Relaxed structures: CoAl4

In CoAl4 at 10 GPa, every Co atom was replaced by Cu, Ir or Pt. Each began in the structure of CoAl4, and the atoms and the lattice relaxed at 10 GPa within its symmetry.

CuAl4 (C2/m), at 10 GPa, relaxed in LDA (VASP):
{"group": "C2/m", "cell": {"a": 8.896, "b": 2.693, "c": 6.607, "beta": 121.16}, "sites": [["Al", "4i", 0.09, 0, 0.3852], ["Al", "4i", 0.2158, 0.5, 0.8073], ["Cu", "2b", 0, 0.5, 0]]}

IrAl4 (C2/m), at 10 GPa, relaxed in LDA (VASP):
{"group": "C2/m", "cell": {"a": 8.721, "b": 2.808, "c": 6.378, "beta": 118.57}, "sites": [["Al", "4i", 0.0914, 0, 0.3883], ["Al", "4i", 0.2129, 0.5, 0.8079], ["Ir", "2b", 0, 0.5, 0]]}

IrAl4 (C2/m), at 10 GPa, relaxed in PBE (SIESTA):
{"group": "C2/m", "cell": {"a": 8.83, "b": 2.836, "c": 6.462, "beta": 118.6}, "sites": [["Al", "4i", 0.0922, 0, 0.3896], ["Al", "4i", 0.2119, 0.5, 0.8075], ["Ir", "2b", 0, 0.5, 0]]}

PtAl4 (C2/m), at 10 GPa, relaxed in PBE (SIESTA):
{"group": "C2/m", "cell": {"a": 8.851, "b": 2.844, "c": 6.597, "beta": 118.75}, "sites": [["Al", "4i", 0.0953, 0, 0.3955], ["Al", "4i", 0.2079, 0.5, 0.8038], ["Pt", "2b", 0, 0.5, 0]]}
